Computed properties of Be2YNbGe2 (P-3m1)

This crystal was modelled from Be2YNbSi2 (P-3m1; itself made from ZrBeSi by substitution) by replacing Si by Ge.

Method
PBE: plane-wave DFT, gave the structure
PET-OMAD-S: machine-learned potential, relaxed for itself
r2SCAN: meta-GGA DFT, relaxed for itself

Computing times, on virtual CPUs of a shared Intel Xeon (Granite Rapids) server
Method | k-points | One run
PBE | 12×12×5 | 34 s on 1 CPU
r2SCAN | 12×12×5 | 35 s on 1 CPU
PET-OMAD-S | n/a | under 1 s on 1 CPU
One run is the wall time to compute the 6-atom cell from scratch, at fixed geometry with those k-points, plus any analysis of its bands, orbitals and charges, which differs between methods.

The density of states is a broadened average over interpolated bands, and can be 20% or more from the value at the Fermi level itself. The k-mesh alone can make changes of about 3% in the density of states, so its trend here is hardly resolved.

Structure
The crystal is trigonal (P-3m1). Its primitive cell in POSCAR format:
Be2YNbGe2
1.0
1.8976 -3.2868 0
1.8976 3.2868 0
0 0 7.5286
Be Ge Y Nb
2 2 1 1
Direct
0.3333 0.6667 0.7102
0.6667 0.3333 0.2898
0.3333 0.6667 0.2626
0.6667 0.3333 0.7374
0 0 0
0 0 0.5

Properties
Method | Formation energy (eV/atom) | Volume per atom (Å³) | Bulk modulus (GPa) | Density of states within 0.4 eV of E_F (states/eV per atom)
PBE | −0.484 | 15.65 | n/a | 0.25
PET-OMAD-S | −0.538 | 15.19 | 127 | n/a
r2SCAN | −0.540 | 15.54 | n/a | 0.22

It has no band gap in PBE.

Stability
At 0 K, PET-OMAD-S finds no imaginary vibration in a supercell of 24 atoms.